Relaxed structures: SiO2

In SiO2, one Si atom in 8 (site 4 of 4) was replaced by B or Ga. All runs used one cell of 24 atoms, in which the atoms and the lattice relaxed.

B substituting for Si (site 4 of 4) in SiO2 (P1), 1 in 8, spin-polarized, relaxed in PBE (VASP):
24
Lattice="3.0133 -3.5079 -6.1226 -3.3733 3.1858 -5.9695 3.4915 6.8837 0.1777" pbc="T T T"
Si 2.077 6.137 -10.31
O 3.354 5.652 -9.41
Si -1.367 2.019 -9.052
O 2.321 2.455 -8.402
O 0.34 4.265 -8.111
O -0.131 1.662 -8.046
O 5.217 4.43 -7.974
Si 0.955 2.836 -7.626
O 1.255 2.826 -6.027
O 6.011 3.04 -5.865
O -0.655 1.894 -4.478
Si 0.744 2.717 -4.497
O 4.158 1.983 -4.326
O 2.58 0.08 -4.086
O 1.192 6.725 -3.978
O 0.489 4.181 -3.862
O 5.065 4.461 -3.824
B 3.215 1.344 -3.471
O 1.868 2.031 -3.478
Si 1.635 8.188 -3.371
Si 0.687 5.518 -2.982
O 0.766 -0.615 -2.222
O 1.819 5.294 -1.818
Si 2.819 6.503 -1.337
